Monoclinic MgPd2Ag6 from first principles

The starting structure is a calculated one from the Alexandria database (agm005674343).

Method
The geometry is from r2SCAN (VASP, 450 eV cutoff) under symmetry constraints. Values from PBEsol (VASP) and the machine-learned potential MACE-MPA-0 follow a separate relaxation.

Computing times, on virtual CPUs of a shared Intel Xeon server
Method | k-points | One run
r2SCAN (VASP) | 8×8×5 | 3.1 min on 6 CPUs
PBEsol (VASP) | 8×8×5 | 3 min on 2 CPUs
r2SCAN-L (VASP) | 8×8×5 | 2.2 min on 4 CPUs
MACE-MPA-0 | n/a | under 1 s on 1 CPU
One run is the wall time to compute the 9-atom cell from scratch, at fixed geometry with those k-points, plus any analysis of its bands, orbitals and charges, which differs between methods.

The density of states is a broadened average over interpolated bands, and can be 20% or more from the value at the Fermi level itself.

Structure
The crystal is monoclinic (C2/m). Its primitive cell in fractional coordinates:
a, b, c = 6.503, 6.503, 6.394 Å; α, β, γ = 107.82°, 107.82°, 35.86°
Mg 0 0 0
Pd 0.4476 0.4476 0.6767
Pd 0.5524 0.5524 0.3233
Ag 0.1091 0.1091 0.6614
Ag 0.8909 0.8909 0.3386
Ag 0.2232 0.2232 0.3357
Ag 0.7768 0.7768 0.6643
Ag 0.334 0.334 0.999
Ag 0.666 0.666 0.001

Properties
Property | r2SCAN | PBEsol | MACE-MPA-0
Formation energy (eV/atom) | −0.166 | −0.166 | −0.168
Volume per atom (Å³) | 16.66 | 16.12 | 17.30
Bulk modulus (GPa) | n/a | n/a | 90
Density of states at E_F (states/eV per atom) | 0.27 | 0.27 | n/a
Highest phonon at Γ (cm⁻¹) | n/a | 248 | 214

It has no band gap in r2SCAN.

Stability
At 0 K, PBEsol finds no imaginary vibration at the zone centre.